Relaxed structures: Mn2FeSn

In Mn2FeSn, every Fe atom was replaced by Cr, Co, Ru or Os. Each began in the structure of Mn2FeSn, and the atoms and the lattice relaxed within its symmetry.

Mn2FeSn (F-43m), spin-polarized, relaxed in LDA (VASP) (doubtful):
{"group": "F-43m", "cell": {"a": 5.836}, "sites": [["Fe", "4b", 0, 0, 0.5], ["Mn", "4a", 0, 0, 0], ["Mn", "4c", 0.25, 0.25, 0.25], ["Sn", "4d", 0.25, 0.25, 0.75]]}

Mn2FeSn (F-43m), spin-polarized, relaxed in TM (VASP):
{"group": "F-43m", "cell": {"a": 6.054}, "sites": [["Fe", "4b", 0, 0, 0.5], ["Mn", "4a", 0, 0, 0], ["Mn", "4c", 0.25, 0.25, 0.25], ["Sn", "4d", 0.25, 0.25, 0.75]]}

Mn2CrSn (F-43m), spin-polarized, relaxed in PBEsol (our DFT code) (doubtful):
{"group": "F-43m", "cell": {"a": 6.025}, "sites": [["Cr", "4b", 0, 0, 0.5], ["Mn", "4a", 0, 0, 0], ["Mn", "4c", 0.25, 0.25, 0.25], ["Sn", "4d", 0.25, 0.25, 0.75]]}

Mn2CrSn (F-43m), spin-polarized, relaxed in HSE06 (our DFT code):
{"group": "F-43m", "cell": {"a": 6.725}, "sites": [["Cr", "4b", 0, 0, 0.5], ["Mn", "4a", 0, 0, 0], ["Mn", "4c", 0.25, 0.25, 0.25], ["Sn", "4d", 0.25, 0.25, 0.75]]}

Mn2CoSn (F-43m), spin-polarized, unstable to distortion according to a learned potential, relaxed in TM (VASP):
{"group": "F-43m", "cell": {"a": 6.055}, "sites": [["Co", "4b", 0, 0, 0.5], ["Mn", "4a", 0, 0, 0], ["Mn", "4c", 0.25, 0.25, 0.25], ["Sn", "4d", 0.25, 0.25, 0.75]]}

Mn2CoSn (F-43m), spin-polarized, unstable to distortion according to a learned potential, relaxed in HSE06 (our DFT code):
{"group": "F-43m", "cell": {"a": 6.249}, "sites": [["Co", "4b", 0, 0, 0.5], ["Mn", "4a", 0, 0, 0], ["Mn", "4c", 0.25, 0.25, 0.25], ["Sn", "4d", 0.25, 0.25, 0.75]]}

Mn2RuSn (F-43m), spin-polarized, relaxed in r2SCAN (our DFT code):
{"group": "F-43m", "cell": {"a": 6.311}, "sites": [["Mn", "4a", 0, 0, 0], ["Mn", "4c", 0.25, 0.25, 0.25], ["Ru", "4b", 0, 0, 0.5], ["Sn", "4d", 0.25, 0.25, 0.75]]}

Mn2RuSn (F-43m), spin-polarized, relaxed in PBEsol (our DFT code) (doubtful: the cells may be in different spin or electronic states, so their differences needn't come from the stated change):
{"group": "F-43m", "cell": {"a": 6.144}, "sites": [["Mn", "4a", 0, 0, 0], ["Mn", "4c", 0.25, 0.25, 0.25], ["Ru", "4b", 0, 0, 0.5], ["Sn", "4d", 0.25, 0.25, 0.75]]}

Mn2RuSn (F-43m), spin-polarized, relaxed in LDA (VASP) (doubtful):
{"group": "F-43m", "cell": {"a": 6.001}, "sites": [["Mn", "4a", 0, 0, 0], ["Mn", "4c", 0.25, 0.25, 0.25], ["Ru", "4b", 0, 0, 0.5], ["Sn", "4d", 0.25, 0.25, 0.75]]}

Mn2RuSn (F-43m), spin-polarized, relaxed in TM (VASP):
{"group": "F-43m", "cell": {"a": 6.226}, "sites": [["Mn", "4a", 0, 0, 0], ["Mn", "4c", 0.25, 0.25, 0.25], ["Ru", "4b", 0, 0, 0.5], ["Sn", "4d", 0.25, 0.25, 0.75]]}

Mn2RuSn (F-43m), spin-polarized, relaxed in HSE06 (our DFT code):
{"group": "F-43m", "cell": {"a": 6.353}, "sites": [["Mn", "4a", 0, 0, 0], ["Mn", "4c", 0.25, 0.25, 0.25], ["Ru", "4b", 0, 0, 0.5], ["Sn", "4d", 0.25, 0.25, 0.75]]}

Mn2OsSn (F-43m), spin-polarized, relaxed in PBEsol (our DFT code) (doubtful):
{"group": "F-43m", "cell": {"a": 6.085}, "sites": [["Mn", "4a", 0, 0, 0], ["Mn", "4c", 0.25, 0.25, 0.25], ["Os", "4b", 0, 0, 0.5], ["Sn", "4d", 0.25, 0.25, 0.75]]}

Mn2OsSn (F-43m), spin-polarized, relaxed in LDA (VASP) (doubtful):
{"group": "F-43m", "cell": {"a": 6.029}, "sites": [["Mn", "4a", 0, 0, 0], ["Mn", "4c", 0.25, 0.25, 0.25], ["Os", "4b", 0, 0, 0.5], ["Sn", "4d", 0.25, 0.25, 0.75]]}

Mn2OsSn (F-43m), spin-polarized, relaxed in TM (VASP):
{"group": "F-43m", "cell": {"a": 6.229}, "sites": [["Mn", "4a", 0, 0, 0], ["Mn", "4c", 0.25, 0.25, 0.25], ["Os", "4b", 0, 0, 0.5], ["Sn", "4d", 0.25, 0.25, 0.75]]}

Mn2OsSn (F-43m), spin-polarized, relaxed in HSE06 (our DFT code):
{"group": "F-43m", "cell": {"a": 6.362}, "sites": [["Mn", "4a", 0, 0, 0], ["Mn", "4c", 0.25, 0.25, 0.25], ["Os", "4b", 0, 0, 0.5], ["Sn", "4d", 0.25, 0.25, 0.75]]}

Mn2OsSn (F-43m), held on the lattice of Mn2FeSn, spin-polarized, relaxed in r2SCAN (our DFT code):
{"group": "F-43m", "cell": {"a": 6.202}, "sites": [["Mn", "4a", 0, 0, 0], ["Mn", "4c", 0.25, 0.25, 0.25], ["Os", "4b", 0, 0, 0.5], ["Sn", "4d", 0.25, 0.25, 0.75]]}

Mn2OsSn (F-43m), held on the lattice of Mn2FeSn, spin-polarized, relaxed in PBEsol (our DFT code) (doubtful):
{"group": "F-43m", "cell": {"a": 5.924}, "sites": [["Mn", "4a", 0, 0, 0], ["Mn", "4c", 0.25, 0.25, 0.25], ["Os", "4b", 0, 0, 0.5], ["Sn", "4d", 0.25, 0.25, 0.75]]}

Mn2OsSn (F-43m), held on the lattice of Mn2FeSn, spin-polarized, relaxed in LDA (VASP):
{"group": "F-43m", "cell": {"a": 5.836}, "sites": [["Mn", "4a", 0, 0, 0], ["Mn", "4c", 0.25, 0.25, 0.25], ["Os", "4b", 0, 0, 0.5], ["Sn", "4d", 0.25, 0.25, 0.75]]}

Mn2OsSn (F-43m), held on the lattice of Mn2FeSn, spin-polarized, relaxed in HSE06 (our DFT code):
{"group": "F-43m", "cell": {"a": 6.486}, "sites": [["Mn", "4a", 0, 0, 0], ["Mn", "4c", 0.25, 0.25, 0.25], ["Os", "4b", 0, 0, 0.5], ["Sn", "4d", 0.25, 0.25, 0.75]]}
